Tetragonal Fe2Pd9Cu from first principles

This crystal was built from Fe2Ni9Cu (P4/mmm) by replacing Ni by Pd.

How was it computed?
We optimised the atoms and lattice with plane-wave PBEsol in Quantum ESPRESSO, keeping the symmetry. We then ran mTASK (VASP) on the result. For comparison we relaxed it with the machine-learned potential PET-OMat-S and r2SCAN (VASP).

Computing times, on virtual CPUs of a shared Intel Xeon server
Method | k-points | One run
PBEsol (Quantum ESPRESSO) | 8×8×3 | 4.3 min on 16 CPUs
r2SCAN (VASP) | 8×8×3 | not given
mTASK (VASP) | 8×8×3 | not given
PET-OMat-S | n/a | under 1 s on 1 CPU
One run is the wall time to compute the 12-atom cell from scratch, at fixed geometry with those k-points, plus any analysis of its bands, orbitals and charges, which differs between methods.

mTASK is a more strongly nonlocal form of the meta-GGA TASK, made for the gaps of low-dimensional materials. The density of states is a broadened average over interpolated bands, and can be 20% or more from the value at the Fermi level itself. The spins were started parallel, and another order may lie lower.

Where are the atoms?
The crystal is tetragonal (P4/mmm). Its primitive cell in fractional coordinates:
a, b, c = 3.826, 3.826, 11.45 Å; α, β, γ = 90°, 90°, 90°
Fe 0 0 0.3296
Fe 0 0 0.6704
Pd 0.5 0.5 0
Pd 0 0.5 0.5
Pd 0.5 0 0.5
Pd 0.5 0.5 0.3343
Pd 0.5 0.5 0.6657
Pd 0 0.5 0.1681
Pd 0 0.5 0.8319
Pd 0.5 0 0.1681
Pd 0.5 0 0.8319
Cu 0 0 0

What does the calculation predict?
Property | PBEsol | PET-OMat-S | r2SCAN | mTASK
Formation energy (eV/atom) | −0.088 | −0.101 | −0.129 | n/a
Spin moment per atom (μB) | 0.74 | n/a | 0.81 | 0.84
Volume per atom (Å³) | 13.97 | 14.63 | 14.35 | n/a
Bulk modulus (GPa) | n/a | 146 | n/a | n/a
Density of states within 0.4 eV of E_F (states/eV per atom) | 0.93 | n/a | 0.77 | 0.65

It has no band gap in PBEsol, and the states at the Fermi level are mainly Pd d. The force field EAM disagrees on the bulk modulus, giving 191 GPa.

What is known of its stability?
At 0 K, PET-OMat-S finds no imaginary vibration in a supercell of 48 atoms.